Relaxed structures: LaAgCu

Shear strain was applied to LaAgCu between [1-100] and [11-20]. The strain is the decrease of the right angle between them, in hundredths of a radian. Only the atoms relaxed in the strained cells.

LaAgCu (P-6m2), +0.75% shear strain between [1-100] and [11-20], relaxed in PBE (VASP):
{"group": "Pm", "cell": {"a": 4.565, "b": 3.836, "c": 4.58, "beta": 119.68}, "sites": [["Ag", "1b", 0.3333, 0.5, 0.6662], ["Cu", "1b", 0, 0.5, 0.0011], ["La", "1a", "2/3", 0, 0.3327]]}

LaAgCu (P-6m2), +1.5% shear strain between [1-100] and [11-20], relaxed in PBE (VASP):
{"group": "Pm", "cell": {"a": 4.55, "b": 3.836, "c": 4.58, "beta": 119.35}, "sites": [["Ag", "1b", 0.3333, 0.5, 0.6657], ["Cu", "1b", 0, 0.5, 0.0021], ["La", "1a", 0.6666, 0, 0.3322]]}

LaAgCu (P-6m2), +2.25% shear strain between [1-100] and [11-20], relaxed in PBE (VASP):
{"group": "Pm", "cell": {"a": 4.535, "b": 3.836, "c": 4.58, "beta": 119.03}, "sites": [["Ag", "1b", 0.3333, 0.5, 0.6653], ["Cu", "1b", 0, 0.5, 0.0032], ["La", "1a", 0.6666, 0, 0.3315]]}
